Relaxed structures: Ti2SSe3

A uniaxial stress strained Ti2SSe3 along [100]. Positive strain is tensile. Indices refer to the conventional cell of the ordered crystal (Pm). On the hexagonal axes of the simpler crystal in which S and Se aren't told apart, [100] is of the type <0001>. The atoms and the rest of the lattice relaxed, so that the only stress is the imposed one.

Ti2SSe3 (Pm), relaxed in rVV10 (our DFT code):
{"group": "Pm", "cell": {"a": 6.02, "b": 3.542, "c": 6.136, "beta": 90.1}, "sites": [["S", "1b", 0.7667, 0.5, 0.833], ["Se", "1a", 0.2592, 0, 0.6675], ["Se", "1a", 0.7369, 0, 0.3332], ["Se", "1b", 0.2535, 0.5, 0.1676], ["Ti", "1a", 0.989, 0, 0.9951], ["Ti", "1b", 0.9946, 0.5, 0.5037]]}

Ti2SSe3 (Pm), relaxed in BEEF-vdW (VASP):
{"group": "Pm", "cell": {"a": 6.115, "b": 3.529, "c": 6.43, "beta": 90.03}, "sites": [["S", "1b", 0.8335, 0.5, 0.7839], ["Se", "1a", 0.3329, 0, 0.7534], ["Se", "1a", 0.6662, 0, 0.2411], ["Se", "1b", 0.1678, 0.5, 0.2373], ["Ti", "1a", 0.9961, 0, 0.9902], ["Ti", "1b", 0.5035, 0.5, 0.9942]]}

Ti2SSe3 (Pm), relaxed in HSE06+D3(BJ) (our DFT code):
{"group": "Pm", "cell": {"a": 5.757, "b": 3.443, "c": 5.958, "beta": 90.12}, "sites": [["S", "1b", 0.7576, 0.5, 0.8327], ["Se", "1a", 0.2657, 0, 0.6678], ["Se", "1a", 0.7305, 0, 0.333], ["Se", "1b", 0.2603, 0.5, 0.1668], ["Ti", "1a", 0.9906, 0, 0.996], ["Ti", "1b", 0.9954, 0.5, 0.5037]]}

Ti2SSe3 (Pm), -3% uniaxial strain along [100], relaxed in rVV10 (our DFT code):
{"group": "Pm", "cell": {"a": 5.84, "b": 3.556, "c": 6.158, "beta": 90.12}, "sites": [["S", "1b", 0.7608, 0.5, 0.8328], ["Se", "1a", 0.265, 0, 0.6675], ["Se", "1a", 0.7321, 0, 0.3329], ["Se", "1b", 0.2584, 0.5, 0.1673], ["Ti", "1a", 0.9891, 0, 0.9949], ["Ti", "1b", 0.9946, 0.5, 0.5046]]}

Ti2SSe3 (Pm), -3% uniaxial strain along [100], relaxed in BEEF-vdW (VASP):
{"group": "Pm", "cell": {"a": 6.12, "b": 3.531, "c": 6.239, "beta": 90.05}, "sites": [["S", "1b", 0.8333, 0.5, 0.7776], ["Se", "1a", 0.3326, 0, 0.7467], ["Se", "1a", 0.666, 0, 0.2479], ["Se", "1b", 0.1677, 0.5, 0.2438], ["Ti", "1a", 0.9963, 0, 0.9902], ["Ti", "1b", 0.5042, 0.5, 0.9937]]}

Ti2SSe3 (Pm), -3% uniaxial strain along [100], relaxed in r2SCAN+D3(BJ) (our DFT code):
{"group": "Pm", "cell": {"a": 5.814, "b": 3.509, "c": 6.078, "beta": 90.09}, "sites": [["S", "1b", 0.7624, 0.5, 0.8329], ["Se", "1a", 0.2613, 0, 0.6672], ["Se", "1a", 0.7353, 0, 0.333], ["Se", "1b", 0.2556, 0.5, 0.1671], ["Ti", "1a", 0.9904, 0, 0.9957], ["Ti", "1b", 0.9949, 0.5, 0.5041]]}

Ti2SSe3 (Pm), -3% uniaxial strain along [100], relaxed in HSE06+D3(BJ) (our DFT code):
{"group": "Pm", "cell": {"a": 5.584, "b": 3.455, "c": 5.98, "beta": 90.1}, "sites": [["S", "1b", 0.7517, 0.5, 0.8325], ["Se", "1a", 0.2715, 0, 0.6676], ["Se", "1a", 0.7257, 0, 0.3329], ["Se", "1b", 0.2651, 0.5, 0.1663], ["Ti", "1a", 0.9906, 0, 0.9961], ["Ti", "1b", 0.9954, 0.5, 0.5046]]}

Ti2SSe3 (Pm), -1.5% uniaxial strain along [100], relaxed in rVV10 (our DFT code):
{"group": "Pm", "cell": {"a": 5.93, "b": 3.55, "c": 6.148, "beta": 90.09}, "sites": [["S", "1b", 0.7639, 0.5, 0.833], ["Se", "1a", 0.262, 0, 0.6674], ["Se", "1a", 0.7345, 0, 0.3332], ["Se", "1b", 0.2559, 0.5, 0.1675], ["Ti", "1a", 0.9891, 0, 0.9949], ["Ti", "1b", 0.9945, 0.5, 0.504]]}

Ti2SSe3 (Pm), -1.5% uniaxial strain along [100], relaxed in BEEF-vdW (VASP):
{"group": "Pm", "cell": {"a": 6.117, "b": 3.531, "c": 6.335, "beta": 90.03}, "sites": [["S", "1b", 0.8335, 0.5, 0.7809], ["Se", "1a", 0.3329, 0, 0.7501], ["Se", "1a", 0.6662, 0, 0.2443], ["Se", "1b", 0.1679, 0.5, 0.2405], ["Ti", "1a", 0.9959, 0, 0.9903], ["Ti", "1b", 0.5036, 0.5, 0.9939]]}

Ti2SSe3 (Pm), -1.5% uniaxial strain along [100], relaxed in r2SCAN+D3(BJ) (our DFT code):
{"group": "Pm", "cell": {"a": 5.904, "b": 3.504, "c": 6.068, "beta": 90.08}, "sites": [["S", "1b", 0.7655, 0.5, 0.8329], ["Se", "1a", 0.2583, 0, 0.6671], ["Se", "1a", 0.738, 0, 0.3331], ["Se", "1b", 0.253, 0.5, 0.1671], ["Ti", "1a", 0.9903, 0, 0.9959], ["Ti", "1b", 0.995, 0.5, 0.5039]]}

Ti2SSe3 (Pm), -1.5% uniaxial strain along [100], relaxed in HSE06+D3(BJ) (our DFT code):
{"group": "Pm", "cell": {"a": 5.67, "b": 3.449, "c": 5.969, "beta": 90.17}, "sites": [["S", "1b", 0.7546, 0.5, 0.8324], ["Se", "1a", 0.2687, 0, 0.6681], ["Se", "1a", 0.7281, 0, 0.3328], ["Se", "1b", 0.2628, 0.5, 0.1669], ["Ti", "1a", 0.9904, 0, 0.9959], ["Ti", "1b", 0.9955, 0.5, 0.5039]]}

Ti2SSe3 (Pm), +1.5% uniaxial strain along [100], relaxed in rVV10 (our DFT code):
{"group": "Pm", "cell": {"a": 6.111, "b": 3.536, "c": 6.128, "beta": 90.07}, "sites": [["S", "1b", 0.7698, 0.5, 0.8329], ["Se", "1a", 0.2561, 0, 0.667], ["Se", "1a", 0.7396, 0, 0.333], ["Se", "1b", 0.2509, 0.5, 0.1673], ["Ti", "1a", 0.989, 0, 0.9958], ["Ti", "1b", 0.9945, 0.5, 0.5039]]}

Ti2SSe3 (Pm), +1.5% uniaxial strain along [100], relaxed in BEEF-vdW (VASP):
{"group": "Pm", "cell": {"a": 6.113, "b": 3.528, "c": 6.528, "beta": 90.04}, "sites": [["S", "1b", 0.1664, 0.5, 0.787], ["Se", "1a", 0.3342, 0, 0.2377], ["Se", "1a", 0.6667, 0, 0.7569], ["Se", "1b", 0.8327, 0.5, 0.2339], ["Ti", "1a", 0.0036, 0, 0.9902], ["Ti", "1b", 0.4963, 0.5, 0.9944]]}

Ti2SSe3 (Pm), +1.5% uniaxial strain along [100], relaxed in r2SCAN+D3(BJ) (our DFT code):
{"group": "Pm", "cell": {"a": 6.054, "b": 3.496, "c": 6.084, "beta": 90.07}, "sites": [["S", "1b", 0.8331, 0.5, 0.7717], ["Se", "1a", 0.3331, 0, 0.7435], ["Se", "1a", 0.667, 0, 0.2519], ["Se", "1b", 0.1674, 0.5, 0.2474], ["Ti", "1a", 0.996, 0, 0.9907], ["Ti", "1b", 0.5034, 0.5, 0.9948]]}

Ti2SSe3 (Pm), +1.5% uniaxial strain along [100], relaxed in HSE06+D3(BJ) (our DFT code):
{"group": "Pm", "cell": {"a": 5.843, "b": 3.438, "c": 5.95, "beta": 90.12}, "sites": [["S", "1b", 0.7607, 0.5, 0.8329], ["Se", "1a", 0.2626, 0, 0.6679], ["Se", "1a", 0.7331, 0, 0.333], ["Se", "1b", 0.2576, 0.5, 0.1673], ["Ti", "1a", 0.9908, 0, 0.9957], ["Ti", "1b", 0.9952, 0.5, 0.5032]]}

Ti2SSe3 (Pm), +3% uniaxial strain along [100], relaxed in rVV10 (our DFT code):
{"group": "Pm", "cell": {"a": 6.122, "b": 3.531, "c": 6.201, "beta": 90.06}, "sites": [["S", "1b", 0.8329, 0.5, 0.7728], ["Se", "1a", 0.333, 0, 0.7423], ["Se", "1a", 0.6668, 0, 0.253], ["Se", "1b", 0.1674, 0.5, 0.2482], ["Ti", "1a", 0.996, 0, 0.9892], ["Ti", "1b", 0.5039, 0.5, 0.9944]]}

Ti2SSe3 (Pm), +3% uniaxial strain along [100], relaxed in BEEF-vdW (VASP):
{"group": "Pm", "cell": {"a": 6.111, "b": 3.526, "c": 6.625, "beta": 90.03}, "sites": [["S", "1b", 0.1665, 0.5, 0.7898], ["Se", "1a", 0.3341, 0, 0.2345], ["Se", "1a", 0.6667, 0, 0.7603], ["Se", "1b", 0.8327, 0.5, 0.2307], ["Ti", "1a", 0.0037, 0, 0.9902], ["Ti", "1b", 0.4964, 0.5, 0.9946]]}

Ti2SSe3 (Pm), +3% uniaxial strain along [100], relaxed in r2SCAN+D3(BJ) (our DFT code):
{"group": "Pm", "cell": {"a": 6.05, "b": 3.494, "c": 6.174, "beta": 90.07}, "sites": [["S", "1b", 0.8332, 0.5, 0.7748], ["Se", "1a", 0.333, 0, 0.7464], ["Se", "1a", 0.6667, 0, 0.2486], ["Se", "1b", 0.1675, 0.5, 0.2445], ["Ti", "1a", 0.9963, 0, 0.9909], ["Ti", "1b", 0.5035, 0.5, 0.9947]]}

Ti2SSe3 (Pm), +3% uniaxial strain along [100], relaxed in HSE06+D3(BJ) (our DFT code):
{"group": "Pm", "cell": {"a": 5.929, "b": 3.433, "c": 5.945, "beta": 90.13}, "sites": [["S", "1b", 0.7637, 0.5, 0.8328], ["Se", "1a", 0.2595, 0, 0.6676], ["Se", "1a", 0.7357, 0, 0.3327], ["Se", "1b", 0.2549, 0.5, 0.1674], ["Ti", "1a", 0.9911, 0, 0.9961], ["Ti", "1b", 0.9952, 0.5, 0.5035]]}

Ti2SSe3 (Pm), +3% uniaxial strain along [100], other dimensions held, relaxed in rVV10 (our DFT code):
{"group": "Pm", "cell": {"a": 6.136, "b": 3.542, "c": 6.201, "beta": 90.1}, "sites": [["S", "1b", 0.8329, 0.5, 0.7735], ["Se", "1a", 0.333, 0, 0.7429], ["Se", "1a", 0.667, 0, 0.2524], ["Se", "1b", 0.1676, 0.5, 0.2476], ["Ti", "1a", 0.9959, 0, 0.989], ["Ti", "1b", 0.5037, 0.5, 0.9945]]}

Ti2SSe3 (Pm), +3% uniaxial strain along [100], other dimensions held, relaxed in BEEF-vdW (VASP):
{"group": "Pm", "cell": {"a": 6.115, "b": 3.529, "c": 6.625, "beta": 90.11}, "sites": [["S", "1b", 0.833, 0.5, 0.7899], ["Se", "1a", 0.3328, 0, 0.7604], ["Se", "1a", 0.6667, 0, 0.2344], ["Se", "1b", 0.1679, 0.5, 0.2305], ["Ti", "1a", 0.9963, 0, 0.9897], ["Ti", "1b", 0.5034, 0.5, 0.995]]}

Ti2SSe3 (Pm), +3% uniaxial strain along [100], other dimensions held, relaxed in r2SCAN+D3(BJ) (our DFT code):
{"group": "Pm", "cell": {"a": 6.06, "b": 3.499, "c": 6.174, "beta": 90.09}, "sites": [["S", "1b", 0.8331, 0.5, 0.7752], ["Se", "1a", 0.3329, 0, 0.7468], ["Se", "1a", 0.6668, 0, 0.2483], ["Se", "1b", 0.1676, 0.5, 0.2442], ["Ti", "1a", 0.9962, 0, 0.9909], ["Ti", "1b", 0.5034, 0.5, 0.9947]]}

Ti2SSe3 (Pm), +3% uniaxial strain along [100], other dimensions held, relaxed in HSE06+D3(BJ) (our DFT code):
{"group": "Pm", "cell": {"a": 5.929, "b": 3.443, "c": 5.959, "beta": 90.09}, "sites": [["S", "1b", 0.7644, 0.5, 0.833], ["Se", "1a", 0.2589, 0, 0.6672], ["Se", "1a", 0.7361, 0, 0.3329], ["Se", "1b", 0.2544, 0.5, 0.1673], ["Ti", "1a", 0.9913, 0, 0.9962], ["Ti", "1b", 0.9949, 0.5, 0.5034]]}
